Crystal record: La4PTe3 (I4/mmm)

This crystal was modelled from La4AsTe3 (Cmmm) by replacing As by P, then relaxing it anew from a structure of space group I4/mmm.

Method
Structure relaxed by r2SCAN in our DFT code. Also run on that structure: the hybrid HSE06 (our DFT code). Relaxed separately: PBEsol (our DFT code) and the machine-learned potential PET-OMat-S.

Computing times, on virtual CPUs of a shared AMD EPYC server
Method | k-points | One run
r2SCAN (our DFT code) | 9×9×9 | 2.8 min on 1 CPU
r2SCAN (VASP) | 9×9×9 | not given
PBEsol (our DFT code) | 9×9×9 | 96 s on 1 CPU
HSE06 (our DFT code) | 7×7×7 | 1.6 min on 12 CPUs
HSE12s (our DFT code) | 7×7×7 | 2.1 min on 12 CPUs
PET-OMat-S | n/a | under 1 s on 1 CPU
One run is the wall time to compute the 8-atom cell from scratch, at fixed geometry with those k-points, plus any analysis of its bands, orbitals and charges, which differs between methods.

The formation energy's elemental references include orthorhombic P. HSE06 tends to make a metal's bands too wide and its moments too large, so a GGA is often nearer to measurement. The density of states is a broadened average over interpolated bands, and can be 20% or more from the value at the Fermi level itself.

Structure
The crystal is tetragonal (I4/mmm). Its primitive cell in POSCAR format:
La4PTe3
1.0
-3.1983 3.1983 6.4026
3.1983 -3.1983 6.4026
3.1983 3.1983 -6.4026
P Te La
1 3 4
Direct
0 0 0
0.5 0.5 0
0.75 0.25 0.5
0.25 0.75 0.5
0.5 0 0.5
0 0.5 0.5
0.2284 0.2284 0
0.7716 0.7716 0

Properties
Method | Formation energy (eV/atom) | Volume per atom (Å³) | Bulk modulus (GPa) | Density of states at E_F (states/eV per atom)
r2SCAN | −1.832 | 32.75 | n/a | 0.54
HSE06 | n/a | n/a | n/a | 0.41
PBEsol | −1.589 | 31.22 | n/a | 0.55
PET-OMat-S | −1.591 | 32.57 | 55 | n/a

It has no band gap in r2SCAN, and the states at the Fermi level are mainly La d. It has none in HSE06 or HSE12s either.

Stability
At 0 K, PET-OMat-S finds no imaginary vibration in a supercell of 64 atoms. In r2SCAN another structure, of space group Cmmm, lies 44 meV/atom lower.